Orthorhombic CaZnCu4O6 from first principles

CaZnCu4O6 was modelled from CaCu2O3 (Pmmn) by replacing 50% of the Ca by Zn in an ordered pattern.

How was it computed?
The geometry is from PBE (Quantum ESPRESSO, 45 Ry cutoff) under symmetry constraints. Values from LDA+U (VASP; U = 4 eV on Cu d, U = 5 eV on Zn d) and the machine-learned potential MACE-MPA-0 follow a separate relaxation.

Computing times, on virtual CPUs of a shared server
Method | k-points | One run
PBE (Quantum ESPRESSO) | 7×3×8 | 2.3 min on 8 CPUs
LDA+U (VASP) | 7×3×8 | not given
r2SCAN (VASP) | 7×3×8 | not given
MACE-MPA-0 | n/a | under 1 s on 1 CPU
One run is the wall time to compute the 12-atom cell from scratch, at fixed geometry with those k-points, plus any analysis of its bands, orbitals and charges, which differs between methods.

The density of states is a broadened average over interpolated bands, and can be 20% or more from the value at the Fermi level itself.

Where are the atoms?
data_CaZnCu4O6
_symmetry_space_group_name_H-M 'Pmm2'
_symmetry_Int_Tables_number 25
_cell_length_a 4.02
_cell_length_b 10.094
_cell_length_c 3.434
_cell_angle_alpha 90
_cell_angle_beta 90
_cell_angle_gamma 90
loop_
_atom_site_label
_atom_site_fract_x
_atom_site_fract_y
_atom_site_fract_z
O1 0.5 0 0.5413
O2 0 0.5 0.3431
O3 0 0.1468 0.9283
O4 0.5 0.3227 0.1156
Zn1 0 0 0.3703
Ca1 0.5 0.5 0.65
Cu1 0 0.3245 0.1433
Cu2 0.5 0.1543 0.8604

What does the calculation predict?
Formation energy (eV/atom): PBE gives −1.052, MACE-MPA-0 gives −1.202
Volume per atom (Å³): PBE gives 11.61, LDA+U gives 10.11, MACE-MPA-0 gives 11.64
Bulk modulus (GPa): MACE-MPA-0 gives 75
Density of states within 0.4 eV of E_F (states/eV per atom): PBE gives 0.33, LDA+U gives 0.30

It has no band gap in PBE, and the states at the Fermi level are mainly Cu d and O p.

What is known of its stability?
At 0 K, MACE-MPA-0 finds no imaginary vibration in a supercell of 48 atoms. Its PBE energy of mixing from CaCu2O3 and ZnCu2O3 in the Pmmn structure is +7 meV/atom.